Relaxed structures: In5P4Sb

One point defect at a time was put into In5P4Sb: P vacancy (site 1 of 4); Sb-on-In antisite (site 5 of 5); In interstitial. The perfect cell has 30 atoms. Its lattice was held, and the atoms relaxed.

In5P4Sb (Cm), relaxed in PBE (Quantum ESPRESSO):
{"group": "Cm", "cell": {"a": 7.447, "b": 4.299, "c": 17.819, "beta": 98.01}, "sites": [["In", "2a", 0.0001, 0, 0.9999], ["In", "2a", 0.1023, 0.5, 0.8076], ["In", "2a", 0.2052, 0, 0.615], ["In", "2a", 0.2944, 0.5, 0.3836], ["In", "2a", 0.3974, 0, 0.1923], ["P", "2a", 0.0539, 0.5, 0.6608], ["P", "2a", 0.2461, 0.5, 0.2387], ["P", "2a", 0.3488, 0, 0.0461], ["P", "2a", 0.451, 0.5, 0.8535], ["Sb", "2a", 0.1508, 0, 0.4528]]}

A neutral P vacancy (site 1 of 4) in In5P4Sb (Cm), 30-atom cell, relaxed in PBE (Quantum ESPRESSO):
29
Lattice="0 -7.4467 0 -6.449 3.7233 0 2.1497 -1.2411 -17.6451" pbc="T T T"
P -4.257 -2.457 -16.93
P -0.04 -2.459 -16.925
P -2.15 1.192 -16.93
In -4.263 -2.463 -14.335
In -0.025 -2.468 -14.33
In -2.148 1.2 -14.335
P 0.025 -7.436 -13.482
P -2.147 -3.75 -13.482
P -4.313 0.008 -13.466
In 0.008 -7.444 -10.908
In -2.148 -3.731 -10.908
In -4.307 0.004 -10.888
Sb -4.297 -4.954 -9.617
Sb -0.007 -4.972 -9.617
Sb -2.144 -1.245 -9.635
In -4.3 -4.952 -6.694
In -0.011 -4.97 -6.694
In -2.143 -1.245 -6.708
P 0.024 -2.496 -5.88
P -4.299 -2.448 -5.875
P -2.179 1.224 -5.875
In 0.145 -2.566 -3.227
In -4.308 -2.311 -3.219
In -2.302 1.163 -3.219
P -2.155 -3.718 -2.607
P -0.007 0.002 -2.607
In -4.294 -0.003 -0.378
In -2.149 -3.723 -0.043
In 0 0 -0.043

A neutral Sb-on-In antisite (site 5 of 5) in In5P4Sb (Cm), 30-atom cell, relaxed in PBE (Quantum ESPRESSO):
30
Lattice="0 -7.4467 0 -6.449 3.7233 0 2.1497 -1.2411 -17.6451" pbc="T T T"
P -4.301 -2.481 -16.853
P -0.002 -2.481 -16.852
P -2.152 1.241 -16.853
In -4.3 -2.48 -14.282
In -2.152 1.241 -14.282
Sb 0.001 -2.483 -14.177
P -0.002 -7.285 -13.415
P -2.291 -3.802 -13.415
P -4.157 -0.082 -13.408
In 0.002 -7.415 -10.869
In -2.177 -3.741 -10.869
In -4.263 -0.021 -10.861
Sb 0.001 -4.941 -9.651
Sb -4.319 2.47 -9.651
Sb -2.121 -1.257 -9.642
In -0.002 -4.957 -6.791
In -2.146 -1.243 -6.785
In -4.307 2.48 -6.791
P -2.152 -6.203 -5.992
P -4.303 -2.482 -5.992
P -0.001 -2.482 -5.974
In -2.149 -6.203 -3.407
In -4.301 -2.484 -3.407
In 0.002 -2.484 -3.394
P -2.151 -3.721 -2.593
P -4.294 -0.003 -2.595
P -0.003 0 -2.593
In -6.441 -3.716 -0.015
In -2.152 -3.734 -0.015
In -4.309 0.006 -0.016

A neutral In interstitial in In5P4Sb (Cm), 30-atom cell, relaxed in PBE (Quantum ESPRESSO):
31
Lattice="0 -7.4467 0 -6.449 3.7233 0 2.1497 -1.2411 -17.6451" pbc="T T T"
In -2.152 -1.24 -17.597
P -2.139 -6.195 -16.876
P -4.303 -2.497 -16.876
P 0.003 -2.484 -16.879
In -2.135 -6.186 -14.315
In -4.309 -2.505 -14.315
In -0.016 -2.473 -14.316
P -4.299 0 -13.615
P -2.153 -3.716 -13.506
P -0.008 0 -13.506
In -4.295 -0.002 -11.089
In -2.149 -3.721 -10.966
In -0.002 -0.002 -10.966
Sb -0.047 -4.993 -9.667
Sb -4.298 -4.909 -9.667
Sb -2.099 -1.27 -9.658
In -4.298 -0.001 -8.015
In -0.221 -5.096 -6.673
In -4.296 -4.707 -6.673
In -1.924 -1.371 -6.664
P 0.161 -2.575 -5.91
P -4.296 -2.302 -5.906
P -2.304 1.148 -5.906
In -4.303 -2.458 -3.295
In 0.015 -2.491 -3.303
In -2.172 1.232 -3.295
P -2.151 -3.719 -2.593
P -0.005 -0.001 -2.593
P -4.306 0.004 -2.52
In -2.141 -3.723 -0.002
In -6.445 3.716 -0.002
